Computed properties of LuAlSi2O7 (C2/c)

LuAlSi2O7 was built from LuScSi2O7 (C2; itself made from Lu2Si2O7 by substitution) by rearranging the Sc and Lu atoms into a pattern of space group C2, then replacing Sc by Al.

Method
VASP relaxed the cell in r2SCAN, with PBE PAW potentials (O, Al, Si, Lu), a 520 eV cutoff, Gaussian smearing of 0.02 eV. That geometry also served for the hybrid HSE06 (VASP). A copy was also relaxed with PBEsol (VASP).

Computing times, on virtual CPUs of a shared Intel Xeon server
Method | k-points | One run
r2SCAN (VASP) | 3×3×3 | 4.6 min on 2 CPUs
PBEsol (VASP) | 3×3×3 | 4 min on 1 CPU
mBJ (VASP) | 3×3×3 | 10 min on 1 CPU
HSE06 (VASP) | 2×2×2 | 7.3 min on 6 CPUs
One run is the wall time to compute the 22-atom cell from scratch, at fixed geometry with those k-points, plus any analysis of its bands, orbitals and charges, which differs between methods.

A machine-learned potential finds that this structure, once disturbed, distorts and gains at least 13 meV per atom.

Structure
data_LuAlSi2O7
_symmetry_space_group_name_H-M 'C2/c'
_symmetry_Int_Tables_number 15
_cell_length_a 9.784
_cell_length_b 8.462
_cell_length_c 6.558
_cell_angle_alpha 90
_cell_angle_beta 113.69
_cell_angle_gamma 90
loop_
_atom_site_label
_atom_site_fract_x
_atom_site_fract_y
_atom_site_fract_z
O1 0.1009 0.1022 0.6163
O2 0.1052 0.5833 0.1403
O3 0.25 0.25 0
O4 0.1391 0.2757 0.2887
Si1 0.2984 0.2469 0.2654
Al1 0 0.4419 0.25
Lu1 0 0.0664 0.25

Properties
Property | Method and value
Band gap (eV) | r2SCAN gives 5.07, HSE06 gives 6.25, PBEsol gives 4.30
Formation energy (eV/atom) | r2SCAN gives −3.246, PBEsol gives −3.051
Volume per atom (Å³) | r2SCAN gives 11.30, PBEsol gives 11.29
Harmonic-mean electron mass (m_e) | r2SCAN gives 0.448, PBEsol gives 0.427

In r2SCAN the gap is direct; the valence edge is mainly O p and Lu f; the conduction edge is mainly O s and Al s.

Stability
At 0 K, the machine-learned potential SevenNet-l3i5 finds it unstable, with imaginary vibration at the zone centre (down to 162i cm⁻¹).